Relaxed structures: RuAl2

In RuAl2, one Ru atom in 8 was replaced by Cd or Pb. All runs used one cell of 24 atoms, in which the atoms and the lattice relaxed.

Cd substituting for Ru in RuAl2 (Fddd), 1 in 8, relaxed in r2SCAN:
{"group": "I222", "cell": {"a": 8.067, "b": 8.916, "c": 9.478}, "sites": [["Al", "4e", 0.1626, 0.5, 0.5], ["Al", "4f", 0.1713, 0.5, 0], ["Al", "8k", 0.0793, 0.2588, 0.1299], ["Al", "8k", 0.0811, 0.2488, 0.6247], ["Al", "8k", 0.1742, 0.0004, 0.2561], ["Cd", "2a", 0, 0, 0], ["Ru", "2c", 0, 0, 0.5], ["Ru", "4j", 0, 0.5, 0.2529], ["Ru", "8k", 0.2482, 0.2474, 0.3765]]}

Cd substituting for Ru in RuAl2 (Fddd), 1 in 8, relaxed in PBEsol:
{"group": "I222", "cell": {"a": 8.065, "b": 8.906, "c": 9.461}, "sites": [["Al", "4e", 0.1627, 0.5, 0.5], ["Al", "4f", 0.1712, 0.5, 0], ["Al", "8k", 0.0793, 0.2585, 0.1298], ["Al", "8k", 0.081, 0.2488, 0.6247], ["Al", "8k", 0.1743, 0.0004, 0.256], ["Cd", "2a", 0, 0, 0], ["Ru", "2c", 0, 0, 0.5], ["Ru", "4j", 0, 0.5, 0.2528], ["Ru", "8k", 0.2481, 0.2475, 0.3764]]}

Pb substituting for Ru in RuAl2 (Fddd), 1 in 8, relaxed in r2SCAN:
{"group": "I222", "cell": {"a": 8.139, "b": 9.071, "c": 9.451}, "sites": [["Al", "4e", 0.1579, 0.5, 0.5], ["Al", "4f", 0.1702, 0.5, 0], ["Al", "8k", 0.0797, 0.2649, 0.1322], ["Al", "8k", 0.0834, 0.247, 0.6244], ["Al", "8k", 0.1783, 0.0007, 0.2583], ["Pb", "2a", 0, 0, 0], ["Ru", "2c", 0, 0, 0.5], ["Ru", "4j", 0, 0.5, 0.2569], ["Ru", "8k", 0.2455, 0.244, 0.3743]]}

Pb substituting for Ru in RuAl2 (Fddd), 1 in 8, relaxed in PBEsol:
{"group": "I222", "cell": {"a": 8.145, "b": 9.049, "c": 9.443}, "sites": [["Al", "4e", 0.1575, 0.5, 0.5], ["Al", "4f", 0.17, 0.5, 0], ["Al", "8k", 0.0802, 0.2649, 0.1324], ["Al", "8k", 0.0831, 0.2471, 0.6246], ["Al", "8k", 0.179, 0.0013, 0.2586], ["Pb", "2a", 0, 0, 0], ["Ru", "2c", 0, 0, 0.5], ["Ru", "4j", 0, 0.5, 0.2566], ["Ru", "8k", 0.2454, 0.2456, 0.3751]]}
